Relaxed structures: V2Ir3Zn

Films of V2Ir3Zn were cut with (110) or (101) faces. Each has the bulk's composition, and bare surfaces. Indices refer to the conventional cell of the ordered crystal (P4/mmm). On the tetragonal axes of the simpler crystal in which V and Zn aren't told apart, (110) is of the type {110} and (101) is of the type {301}. The in-plane lattice was held at the bulk's, and all atoms relaxed.

V2Ir3Zn (P4/mmm), relaxed in r2SCAN+SOC:
{"group": "P4/mmm", "cell": {"a": 2.796, "c": 10.499}, "sites": [["Ir", "1c", 0.5, 0.5, 0], ["Ir", "2h", 0.5, 0.5, 0.3278], ["V", "2g", 0, 0, 0.1716], ["Zn", "1b", 0, 0, 0.5]]}

The (110) surface of V2Ir3Zn (P4/mmm), 7.9 Å film, relaxed in r2SCAN:
24
Lattice="10.4547 0 0 0 3.9631 0 0 0 18.8877" pbc="T T F"
Zn 5.227 1.982 6.236
Ir 3.27 0 6.471
Ir 7.185 0 6.471
Ir 0 0 6.636
V 1.868 1.982 6.705
V 8.587 1.982 6.705
Zn 5.227 0 8.244
V 1.821 0 8.534
V 8.634 0 8.534
Ir 0 1.982 8.477
Ir 3.57 1.982 8.467
Ir 6.884 1.982 8.467
Ir 0 0 10.41
Ir 3.57 0 10.421
Ir 6.884 0 10.421
V 1.821 1.982 10.353
V 8.634 1.982 10.353
Zn 5.227 1.982 10.644
V 1.868 0 12.183
V 8.587 0 12.183
Ir 0 1.982 12.252
Ir 3.27 1.982 12.417
Ir 7.185 1.982 12.417
Zn 5.227 0 12.652

The (110) surface of V2Ir3Zn (P4/mmm), 7.9 Å film, relaxed in PBEsol:
24
Lattice="10.5111 0 0 0 3.9255 0 0 0 18.8877" pbc="T T F"
Zn 5.256 1.963 6.26
Ir 3.319 0 6.502
Ir 7.192 0 6.502
Ir 0 0 6.65
V 1.873 1.963 6.725
V 8.638 1.963 6.725
Zn 5.256 0 8.279
V 1.818 0 8.533
V 8.694 0 8.533
Ir 0 1.963 8.479
Ir 3.569 1.963 8.477
Ir 6.942 1.963 8.477
Ir 0 0 10.408
Ir 3.569 0 10.41
Ir 6.942 0 10.41
V 1.818 1.963 10.354
V 8.694 1.963 10.354
Zn 5.256 1.963 10.608
V 1.873 0 12.163
V 8.638 0 12.163
Ir 0 1.963 12.238
Ir 3.319 1.963 12.386
Ir 7.192 1.963 12.386
Zn 5.256 0 12.627

The (110) surface of V2Ir3Zn (P4/mmm), 7.9 Å film, relaxed in r2SCAN+SOC:
24
Lattice="10.4976 0 0 0 3.9539 0 0 0 18.8877" pbc="T T F"
Zn 5.249 1.977 6.241
Ir 3.298 0 6.48
Ir 7.2 0 6.48
Ir 0 0 6.64
V 1.874 1.977 6.697
V 8.624 1.977 6.697
Zn 5.249 0 8.262
V 1.823 0 8.533
V 8.675 0 8.533
Ir 0 1.977 8.477
Ir 3.575 1.977 8.466
Ir 6.923 1.977 8.466
Ir 0 0 10.411
Ir 3.575 0 10.421
Ir 6.923 0 10.421
V 1.823 1.977 10.355
V 8.675 1.977 10.355
Zn 5.249 1.977 10.626
V 1.874 0 12.191
V 8.624 0 12.191
Ir 0 1.977 12.248
Ir 3.298 1.977 12.407
Ir 7.2 1.977 12.407
Zn 5.249 0 12.646

The (101) surface of V2Ir3Zn (P4/mmm), 10.7 Å film, relaxed in r2SCAN:
24
Lattice="10.8237 0 0 0 2.8023 0 0 0 22.8166" pbc="T T F"
Ir 7.244 1.401 6.554
V 1.665 0 6.818
Zn 5.16 0 7.288
Ir 10.472 1.401 7.379
V 8.403 0 8.103
Ir 3.142 1.401 8.193
V 0.982 0 9.075
Ir 6.643 1.401 9.316
Zn 4.481 0 10.042
Ir 9.572 1.401 10.022
Ir 2.323 1.401 10.86
V 7.657 0 11.243
V 0.344 0 11.574
Ir 5.679 1.401 11.956
Zn 3.521 0 12.775
Ir 9.254 1.401 12.795
Ir 1.359 1.401 13.501
V 7.02 0 13.742
Ir 4.86 1.401 14.624
V 10.423 0 14.714
Ir 8.353 1.401 15.437
Zn 2.841 0 15.529
V 6.337 0 15.999
Ir 0.758 1.401 16.263

The (101) surface of V2Ir3Zn (P4/mmm), 10.7 Å film, relaxed in PBEsol:
24
Lattice="10.8714 0 0 0 2.7757 0 0 0 22.8166" pbc="T T F"
Ir 7.304 1.388 6.651
V 1.598 0 6.826
Zn 5.144 0 7.27
Ir 10.464 1.388 7.425
Ir 3.105 1.388 8.195
V 8.409 0 8.274
V 0.988 0 9.108
Ir 6.542 1.388 9.295
Zn 4.429 0 10.052
Ir 9.7 1.388 10.081
Ir 2.331 1.388 10.884
V 7.657 0 11.16
V 0.38 0 11.657
Ir 5.706 1.388 11.932
Ir 9.209 1.388 12.736
Zn 3.608 0 12.765
Ir 1.495 1.388 13.521
V 7.049 0 13.709
V 10.499 0 14.543
Ir 4.931 1.388 14.621
Ir 8.444 1.388 15.392
Zn 2.892 0 15.547
V 6.439 0 15.991
Ir 0.733 1.388 16.166

The (101) surface of V2Ir3Zn (P4/mmm), 10.7 Å film, relaxed in r2SCAN+SOC:
24
Lattice="10.8636 0 0 0 2.7958 0 0 0 22.8166" pbc="T T F"
Ir 7.259 1.398 6.569
V 1.653 0 6.817
Zn 5.163 0 7.276
Ir 10.498 1.398 7.376
V 8.431 0 8.119
Ir 3.141 1.398 8.193
V 0.982 0 9.075
Ir 6.651 1.398 9.318
Zn 4.487 0 10.042
Ir 9.61 1.398 10.025
Ir 2.33 1.398 10.863
V 7.688 0 11.237
V 0.343 0 11.579
Ir 5.702 1.398 11.954
Zn 3.544 0 12.775
Ir 9.285 1.398 12.792
Ir 1.38 1.398 13.498
V 7.049 0 13.742
Ir 4.89 1.398 14.624
V 10.464 0 14.697
Ir 8.396 1.398 15.441
Zn 2.868 0 15.541
V 6.379 0 15.999
Ir 0.772 1.398 16.248
